Crystal record: BaPdP (P63/mmc)

This crystal was derived from BaCuP (P63/mmc) by replacing Cu by Pd.

Method
Structure relaxed by PBEsol in a DFT program. Relaxed separately: the hybrid HSE06.

Computing times, on virtual CPUs of a shared AMD EPYC server
Method | k-points | One run
PBEsol | 10×10×4 | 21 s on 1 CPU
r2SCAN | 10×10×4 | 40 s on 1 CPU
HSE06 | 8×8×3 | 28 s on 4 CPUs
One run is the wall time to compute the 6-atom cell from scratch, at fixed geometry with those k-points, plus any analysis of its bands, orbitals and charges, which differs between methods.

The formation energy's elemental references include orthorhombic P. The plasma energy is the unscreened one, from the bands' slopes on the Fermi surface, which was sampled on a fine grid of its own, and not on the k-mesh. It is not the plasmon's energy, which is shifted by transitions between bands. Among metals that have been measured, Drude fits to optical data mostly come within 10% of such values for simple and noble metals. They are up to about 40% lower for transition metals and their compounds, and lower still for strongly correlated ones. The mean over directions is a root mean square, and can be far from the value in any one direction: here the values in the basal plane and along c differ by a factor of up to 3.8. The resistivity is only the part that phonons cause in a perfect, ordered crystal, by the Boltzmann equation with harmonic phonons and no thermal expansion. In tests, half of 74 compounds measured 1.1 to 2 times r2SCAN's value, or 1.2 to 2.1 times PBEsol's, in part from their defects. A quarter measured more, carbides often several times as much, and a few about a third less than was computed. The mean over directions is the inverse of the mean conductivity, and is near a polycrystal's value. HSE06 tends to make a metal's bands too wide and its moments too large, so a GGA is often nearer to measurement.

Structure
The crystal is hexagonal (P63/mmc). Its primitive cell in extended XYZ format, in Å:
6
Lattice="4.1584 0 0 -2.0792 3.6013 0 0 0 9.4138" pbc="T T T"
P 0 2.401 7.06
P 2.079 1.2 2.353
Pd 0 2.401 2.353
Pd 2.079 1.2 7.06
Ba 0 0 0
Ba 0 0 4.707

Properties
Formation energy (eV/atom): PBEsol gives −0.988, HSE06 gives −1.074
Volume per atom (Å³): PBEsol gives 23.50, HSE06 gives 24.30
Resistivity from phonons at 300 K (mean over directions), in μΩ cm: PBEsol gives 35.9
Drude plasma energy (mean over directions), in eV: PBEsol gives 4.50

It has no band gap in PBEsol, and the states at the Fermi level are mainly P p and Pd d. It has none in HSE06 either.

Stability
At 0 K, PBEsol finds no imaginary vibration in a supercell of 192 atoms.